Relaxed structures: MnFe2Co2

The amount of Cr in MnFe2Co2 was varied, by putting it in place of one Mn atom (next to 6 Co and 6 Mn) in cells of 30 and 20 atoms. In each cell the atoms and the lattice relaxed.

Cr substituting for Mn (next to 6 Co and 6 Mn) in MnFe2Co2 (P3m1), 16.7% Cr, spin-polarized, relaxed in PBEsol (doubtful):
{"group": "P31m", "cell": {"a": 4.226, "c": 19.457}, "sites": [["Co", "1a", 0, 0, 0.1482], ["Co", "2b", "1/3", "2/3", 0.1491], ["Co", "3c", 0, 0.6656, 0.6507], ["Co", "3c", 0, 0.6662, 0.4505], ["Co", "3c", 0, 0.6669, 0.2507], ["Cr", "1a", 0, 0, 0.5508], ["Fe", "1a", 0, 0, 0.3509], ["Fe", "1a", 0, 0, 0.7512], ["Fe", "2b", "1/3", "2/3", 0.3502], ["Fe", "2b", "1/3", "2/3", 0.7518], ["Fe", "3c", 0, 0.6666, 0.0474], ["Fe", "3c", 0, 0.6667, 0.8495], ["Mn", "1a", 0, 0, 0.9496], ["Mn", "2b", "1/3", "2/3", 0.5506], ["Mn", "2b", "1/3", "2/3", 0.9497]]}

Cr substituting for Mn (next to 6 Co and 6 Mn) in MnFe2Co2 (P3m1), 25% Cr, spin-polarized, relaxed in PBEsol:
20
Lattice="2.4401 0 0 -1.22 2.1132 0 0 0 38.9291" pbc="T T T"
Fe 1.22 0.704 0.897
Co 0 0 2.872
Co 1.22 0.704 4.849
Fe 0 0 6.788
Co 1.22 0.704 8.731
Cr 0 0 10.718
Co 1.22 0.704 12.699
Fe 0 0 14.663
Fe 1.22 0.704 16.564
Mn 0 0 18.516
Fe 1.22 0.704 20.419
Co 0 0 22.391
Co 1.22 0.704 24.368
Fe 0 0 26.308
Co 1.22 0.704 28.245
Mn 0 0 30.18
Co 1.22 0.704 32.113
Fe 0 0 34.07
Fe 1.22 0.704 35.976
Mn 0 0 37.925
